Fe4Ti2SiGe (P4/nmm)

This crystal was built from Fe2AlGe (Fm-3m) by replacing Al by Ti, then making a 2 + 2 superlattice of Ge and Si (001) planes (on the ordered crystal's own axes).

We optimised the atoms and lattice with plane-wave HSE06 in VASP, keeping the symmetry. We then ran SCAN+rVV10 (VASP) on the result. For comparison we relaxed it with r2SCAN (VASP) and the machine-learned potential PET-OMat-S+D3(BJ).

Computing times, on virtual CPUs of a shared Intel Xeon server
Method | k-points | One run
HSE06 (VASP) | 5×5×2 | 59 min on 16 CPUs
r2SCAN (VASP) | 6×6×2 | 2.4 min on 4 CPUs
SCAN+rVV10 (VASP) | 6×6×2 | 4.6 min on 4 CPUs
LC-ωPBE (VASP) | 3×3×1 | 6.7 min on 4 CPUs
PET-OMat-S+D3(BJ) | n/a | under 1 s on 1 CPU
One run is the wall time to compute the 16-atom cell from scratch, at fixed geometry with those k-points, plus any analysis of its bands, orbitals and charges, which differs between methods. Semilocal runs correct the energies, forces and stresses of HSE06 (VASP) for a coarse k-mesh, and a single run's time leaves them out.

The properties listed below are for a state with no moment on Fe. SCAN+rVV10 is the meta-GGA SCAN with nonlocal correlation for dispersion forces. SCAN+rVV10 typically makes a semiconductor's gap 0.8 eV too narrow. The HSE06 k-mesh is coarse, which can put its gap about 0.05 eV off.

The crystal is tetragonal (P4/nmm). Its primitive cell in POSCAR format:
Fe4Ti2SiGe
1.0
0 -4.0065 0
-4.0065 0 0
0 0 -11.3411
Ti Fe Si Ge
4 8 2 2
Direct
0 0 0.9981
0 0 0.5019
0.5 0.5 0.2481
0.5 0.5 0.7519
0 0.5 0.875
0 0.5 0.375
0.5 0 0.1211
0.5 0 0.6289
0.5 0 0.875
0.5 0 0.375
0 0.5 0.1211
0 0.5 0.6289
0.5 0.5 0.9989
0 0 0.7511
0.5 0.5 0.5012
0 0 0.2488

Property | HSE06 | r2SCAN | PET-OMat-S+D3(BJ) | SCAN+rVV10
Band gap (eV) | 1.91 | 0.61 | n/a | 0.75
Formation energy (eV/atom) | −0.201 | −0.423 | −0.689 | n/a
Volume per atom (Å³) | 11.38 | 11.54 | 11.40 | n/a
Bulk modulus (GPa) | n/a | n/a | 236 | n/a
Harmonic-mean hole mass (m_e) | n/a | 0.44 | n/a | 0.45

In HSE06 the gap is nearly direct in this ordered cell. LC-ωPBE typically makes a semiconductor's gap 4.5 eV too wide. The hybrid LC-ωPBE in the program VASP disagrees on the band gap, giving 6.41 eV.

At 0 K, PET-OMat-S+D3(BJ) finds no imaginary vibration in a supercell of 64 atoms.